Crystal record: Al3Se2S (Cm)

Al3Se2S was derived from In3Se2S (Cm; itself made from InSe by substitution) by replacing In by Al.

How was it computed?
We optimised the atoms and lattice with plane-wave PBE+D3(BJ) in VASP, keeping the symmetry. We then ran the hybrid HSE06@PBE (GPAW) on the result. For comparison we relaxed it with the machine-learned potential PET-OMAD-S+D3(BJ).

Computing times, on virtual CPUs of a shared server
Method | k-points | One run
PBE+D3(BJ) (VASP) | 7×7×7 | not given
r2SCAN+rVV10 (VASP) | 7×7×7 | not given
HSE06@PBE (GPAW) | 4×4×4 | 23 min on 4 CPUs
PET-OMAD-S+D3(BJ) | n/a | under 1 s on 1 CPU
One run is the wall time to compute the 12-atom cell from scratch, at fixed geometry with those k-points, plus any analysis of its bands, orbitals and charges, which differs between methods.

The formation energy's elemental references include the S8 molecule.

Where are the atoms?
data_Al3Se2S
_symmetry_space_group_name_H-M 'Cm'
_symmetry_Int_Tables_number 8
_cell_length_a 16.254
_cell_length_b 3.67
_cell_length_c 11.753
_cell_angle_alpha 90
_cell_angle_beta 126.48
_cell_angle_gamma 90
loop_
_atom_site_label
_atom_site_fract_x
_atom_site_fract_y
_atom_site_fract_z
S1 0.9081 0 0.2707
S2 0.8305 0 0.5451
Se1 0.1783 0 0.2138
Se2 0.5612 0 0.6019
Se3 0.5045 0 0.8722
Se4 0.2355 0 0.9422
Al1 0.8585 0 0.041
Al2 0.999 0 0.0048
Al3 0.5181 0 0.364
Al4 0.6649 0 0.339
Al5 0.1848 0 0.6994
Al6 0.3259 0 0.6635

What does the calculation predict?
Method | Band gap (eV) | Formation energy (eV/atom) | Volume per atom (Å³) | Bulk modulus (GPa)
PBE+D3(BJ) | 1.22 | −0.740 | 23.49 | n/a
HSE06@PBE | 1.91 | n/a | n/a | n/a
PET-OMAD-S+D3(BJ) | n/a | −0.695 | 22.34 | 38

In PBE+D3(BJ) the gap is indirect; the valence edge is mainly Se p and S p.

What is known of its stability?
At 0 K, PET-OMAD-S+D3(BJ) finds no imaginary vibration in a supercell of 24 atoms.